Computed properties of V7Re (I4/mmm)

V7Re was modelled from V7Cr (I4/mmm) by replacing Cr by Re.

Our DFT code relaxed the cell in r2SCAN, with our DFT code's soft PAW datasets, plane waves to 500 eV, Gaussian smearing of 0.1 eV. A copy was also relaxed with the hybrid HSE06 (our DFT code), PBEsol (our DFT code) and the machine-learned potential PET-OMat-S.

Computing times, on virtual CPUs of a shared AMD EPYC server
Method | k-points | One run
r2SCAN (our DFT code) | 10×10×10 | 66 s on 1 CPU
r2SCAN (VASP) | 10×10×10 | not given
PBEsol (our DFT code) | 10×10×10 | 44 s on 1 CPU
OFR2 (VASP) | 10×10×10 | not given
r2SCAN (our DFT code, second run) | 10×10×10 | 34 s on 1 CPU
HSE06 (our DFT code) | 8×8×8 | 32 s on 8 CPUs
HISS (our DFT code) | 8×8×8 | 38 s on 8 CPUs
PET-OMat-S | n/a | under 1 s on 1 CPU
One run is the wall time to compute the 8-atom cell from scratch, at fixed geometry with those k-points, plus any analysis of its bands, orbitals and charges, which differs between methods.

HSE06 tends to make a metal's bands too wide and its moments too large, so a GGA is often nearer to measurement. The density of states is a broadened average over interpolated bands, and can be 20% or more from the value at the Fermi level itself.

The crystal is tetragonal (I4/mmm). Its primitive cell in extended XYZ format, in Å:
8
Lattice="0 -4.2316 0 -4.2316 0 0 2.1158 -2.1158 -5.97" pbc="T T T"
V 0 0 0
V -2.116 -2.116 -3.031
V 0 -4.232 -2.939
V -2.116 -4.232 -4.479
V 0 -2.116 -1.491
V 0 -2.116 -4.479
V -2.116 -4.232 -1.491
Re -2.116 -2.116 0

Property | r2SCAN | HSE06 | PBEsol | PET-OMat-S
Formation energy (eV/atom) | −0.161 | −0.184 | −0.141 | −0.139
Volume per atom (Å³) | 13.36 | 13.15 | 13.08 | 13.56
Bulk modulus (GPa) | n/a | n/a | 222 | 193
Density of states at E_F (states/eV per atom) | 1.34 | 1.00 | 1.35 | n/a
Shear modulus (GPa) | n/a | n/a | 49 | 30
Debye temperature from elasticity (K) | n/a | n/a | 340 | 270
Highest phonon at Γ (cm⁻¹) | 296 | 303 | 298 | 289

It has no band gap in r2SCAN, and the states at the Fermi level are mainly V d. It has none in HSE06 or HISS either.

At 0 K, r2SCAN finds no imaginary vibration at the zone centre.